Relaxed structures: Co2MnGa

A uniaxial stress strained Co2MnGa along [110]. Positive strain is tensile. The atoms and the rest of the lattice relaxed, so that the only stress is the imposed one.

Co2MnGa (Fm-3m), spin-polarized, relaxed in PBEsol (VASP):
{"group": "Fm-3m", "cell": {"a": 5.633}, "sites": [["Co", "8c", 0.25, 0.25, 0.25], ["Ga", "4b", 0, 0, 0.5], ["Mn", "4a", 0, 0, 0]]}

Co2MnGa (Fm-3m), -0.8% uniaxial strain along [110], spin-polarized, relaxed in PBEsol (VASP):
{"group": "Immm", "cell": {"a": 3.951, "b": 3.975, "c": 5.673}, "sites": [["Co", "4j", 0, 0.5, 0.2501], ["Ga", "2c", 0, 0, 0.5], ["Mn", "2a", 0, 0, 0]]}

Co2MnGa (Fm-3m), -1.6% uniaxial strain along [110], spin-polarized, relaxed in PBEsol (VASP):
{"group": "Immm", "cell": {"a": 3.919, "b": 3.968, "c": 5.713}, "sites": [["Co", "4j", 0, 0.5, 0.2502], ["Ga", "2c", 0, 0, 0.5], ["Mn", "2a", 0, 0, 0]]}

Co2MnGa (Fm-3m), -2.4% uniaxial strain along [110], spin-polarized, relaxed in PBEsol (VASP):
{"group": "Immm", "cell": {"a": 3.887, "b": 3.962, "c": 5.753}, "sites": [["Co", "4j", 0, 0.5, 0.2502], ["Ga", "2c", 0, 0, 0.5], ["Mn", "2a", 0, 0, 0]]}

Co2MnGa (Fm-3m), -2.4% uniaxial strain along [110], other dimensions held, spin-polarized, relaxed in PBEsol (VASP):
{"group": "Immm", "cell": {"a": 3.887, "b": 3.983, "c": 5.633}, "sites": [["Co", "4j", 0, 0.5, 0.2503], ["Ga", "2c", 0, 0, 0.5], ["Mn", "2a", 0, 0, 0]]}
